Relaxed structures: BN

Biaxial strain was applied to BN in the (0001) plane. Positive strain is tensile. The atoms and the rest of the lattice relaxed, so that the only stress is the imposed one.

BN (P-6m2), -1.6% biaxial strain in the (0001) plane, relaxed in rev-vdW-DF2 (VASP):
{"group": "P-6m2", "cell": {"a": 2.47, "c": 6.471}, "sites": [["B", "1a", 0, 0, 0], ["B", "1d", "1/3", "2/3", 0.5], ["N", "1c", "1/3", "2/3", 0], ["N", "1f", "2/3", "1/3", 0.5]]}

BN (P-6m2), -0.8% biaxial strain in the (0001) plane, relaxed in rev-vdW-DF2 (VASP):
{"group": "P-6m2", "cell": {"a": 2.49, "c": 6.475}, "sites": [["B", "1a", 0, 0, 0], ["B", "1d", "1/3", "2/3", 0.5], ["N", "1c", "1/3", "2/3", 0], ["N", "1f", "2/3", "1/3", 0.5]]}

BN (P-6m2), +0.8% biaxial strain in the (0001) plane, relaxed in rev-vdW-DF2 (VASP):
{"group": "P-6m2", "cell": {"a": 2.531, "c": 6.48}, "sites": [["B", "1a", 0, 0, 0], ["B", "1d", "1/3", "2/3", 0.5], ["N", "1c", "1/3", "2/3", 0], ["N", "1f", "2/3", "1/3", 0.5]]}

BN (P-6m2), +1.6% biaxial strain in the (0001) plane, relaxed in rev-vdW-DF2 (VASP):
{"group": "P-6m2", "cell": {"a": 2.551, "c": 6.481}, "sites": [["B", "1a", 0, 0, 0], ["B", "1d", "1/3", "2/3", 0.5], ["N", "1c", "1/3", "2/3", 0], ["N", "1f", "2/3", "1/3", 0.5]]}

BN (P-6m2), +1.6% biaxial strain in the (0001) plane, other dimensions held, relaxed in rev-vdW-DF2 (VASP):
{"group": "P-6m2", "cell": {"a": 2.551, "c": 6.477}, "sites": [["B", "1a", 0, 0, 0], ["B", "1d", "1/3", "2/3", 0.5], ["N", "1c", "1/3", "2/3", 0], ["N", "1f", "2/3", "1/3", 0.5]]}
